HfTeF2 (Pmmn)

HfTeF2 was modelled from ThSF2 (Pmmn) by replacing S by Te, then replacing Th by Hf.

r2SCAN: meta-GGA DFT (VASP), gave the structure
HSE06: hybrid DFT (VASP), at the r2SCAN geometry
PBEsol: plane-wave DFT (VASP), relaxed for itself
WC: all-electron DFT with the Wu-Cohen GGA (FLEUR), at the r2SCAN geometry

Computing times, on virtual CPUs of a shared Intel Xeon server
Method | k-points | One run
r2SCAN (VASP) | 8×6×6 | not given
PBEsol (VASP) | 8×6×6 | not given
WC (FLEUR) | 8×6×6 | 3.5 min on 8 CPUs
rSCAN (VASP) | 8×6×6 | not given
SCAN+rVV10 (VASP) | 8×6×6 | not given
HSE06 (VASP) | 5×4×3 | not given
HSE06+BSE (VASP) | 8×6×5 | not given
One run is the wall time to compute the 8-atom cell from scratch, at fixed geometry with those k-points, plus any analysis of its bands, orbitals and charges, which differs between methods. The time of a method with +BSE in its name includes its semilocal bands and screening, but not the run whose gap it borrows.

A machine-learned potential finds that this structure, once disturbed, distorts and gains at least 89 meV per atom. Spin-orbit coupling is left out of the properties listed below, though the crystal holds Te. Optical values are for the mean permittivity over polarisations, from direct transitions, broadened by 0.1 eV or more, and lack excitons, local fields and phonons. They have a k-mesh of their own (12×10×10), which can leave them a few per cent off. The onset of absorption is not the band gap. In tests on known crystals, it was typically 23% too low in PBEsol and 8% too low in r2SCAN. In tests on transparent crystals, the index at 589 nm was typically 11% too high in PBEsol and 6% too high in r2SCAN. In tests on known crystals, the index and extinction at 193 nm were typically 0.1 off, and at times 0.6. A method whose gap is too narrow can find absorption in a crystal that is really transparent at that wavelength.

Orthorhombic, Pmmn (No. 59, origin choice 1), with a = 3.833 Å, b = 5.258 Å, c = 6.059 Å
F 4e (0, 0.277, 0.897)
Te 2b (0, 1/2, 0.431)
Hf 2a (0, 0, 0.193)

Band gap (eV): r2SCAN gives 0.62, HSE06 gives 0.97, PBEsol gives 0.19, WC gives 0.28
Formation energy (eV/atom): r2SCAN gives −2.640, PBEsol gives −2.430
Volume per atom (Å³): r2SCAN gives 15.26, PBEsol gives 14.98
Onset of strong absorption (10 per μm), in eV: r2SCAN gives 2.30, PBEsol gives 1.96
Reflectance at 589 nm (%): r2SCAN gives 33.2, PBEsol gives 38.8
Refractive index at 589 nm: r2SCAN gives 3.71, PBEsol gives 4.18
Extinction coefficient at 193 nm: r2SCAN gives 1.41, PBEsol gives 1.77

In r2SCAN the gap is indirect; the valence edge is mainly Hf d and Te p; the conduction edge is mainly Hf d. The machine-learned potential SevenNet-0 has no result, as it relaxes the crystal to another structure.